Relaxed structures: HfSiO4

Films of HfSiO4 with (110) faces were cut to different thicknesses. Each has the bulk's composition, and bare surfaces. Indices refer to the conventional cell of the ordered crystal (F-43m). The in-plane lattice was held at the bulk's, and all atoms relaxed.

The (110) surface of HfSiO4 (F-43m), 5.8 Å film, relaxed in PBE (VASP):
12
Lattice="8.2444 0 0 0 5.8297 0 0 0 18.5822" pbc="T T F"
O 5.068 0 6.804
Hf 8.164 2.915 7.84
Si 6.105 0 7.957
O 7.172 1.321 7.997
O 7.172 4.509 7.997
O 1.358 2.915 9.053
O 5.48 0 9.529
O 3.05 1.594 10.585
Si 1.982 2.915 10.625
O 3.05 4.236 10.585
Hf 4.042 0 10.742
O 0.945 2.915 11.778
